Computed properties of SnCd3Se4 (P2/c)

SnCd3Se4 was modelled from SnGe3Se4 (I4/mmm; itself made from GeSe by substitution) by replacing Ge by Cd, then rearranging the Cd and Sn atoms into a pattern of space group P2/c.

Method
Structure relaxed by r2SCAN in the program VASP. Relaxed separately: PBEsol (VASP) and the machine-learned potential PET-OMat-S.

Computing times, on virtual CPUs of a shared Intel Xeon server
Method | k-points | One run
r2SCAN (VASP) | 5×5×4 | not given
r2SCAN (GPAW) | 5×5×4 | 9.4 min on 8 CPUs
PBEsol (VASP) | 5×5×4 | not given
OFR2 (VASP) | 5×5×4 | not given
HSE06 (VASP) | 6×6×4 | not given
PET-OMat-S | n/a | under 1 s on 1 CPU
One run is the wall time to compute the 16-atom cell from scratch, at fixed geometry with those k-points, plus any analysis of its bands, orbitals and charges, which differs between methods. HSE06 (VASP) takes its exact exchange from every second k-point along each axis.

The density of states is a broadened average over interpolated bands, and can be 20% or more from the value at the Fermi level itself.

Properties
Property | Method and value
Formation energy (eV/atom) | r2SCAN gives −0.596, PBEsol gives −0.478, PET-OMat-S gives −0.474
Volume per atom (Å³) | r2SCAN gives 24.05, PBEsol gives 23.27, PET-OMat-S gives 24.76
Bulk modulus (GPa) | PET-OMat-S gives 55
Density of states within 0.4 eV of E_F (states/eV per atom) | r2SCAN gives 0.07, PBEsol gives 0.11

It has no band gap in r2SCAN, and the states at the Fermi level are mainly Se p and Sn s.

Stability
At 0 K, PET-OMat-S finds no imaginary vibration at the zone centre.

Structure
{"space_group": "P2/c (No. 13)", "abc_angstrom": [7.048, 8.178, 7.063], "angles": [90, 109.09, 90], "sites": [["Cd", "2f", 0.5, 0.124, 0.75], ["Cd", "2e", 0, 0.6278, 0.25], ["Cd", "2e", 0, 0.1243, 0.25], ["Sn", "2f", 0.5, 0.3703, 0.25], ["Se", "4g", 0.2482, 0.1183, 0.9916], ["Se", "4g", 0.2379, 0.6311, 0.0012]]}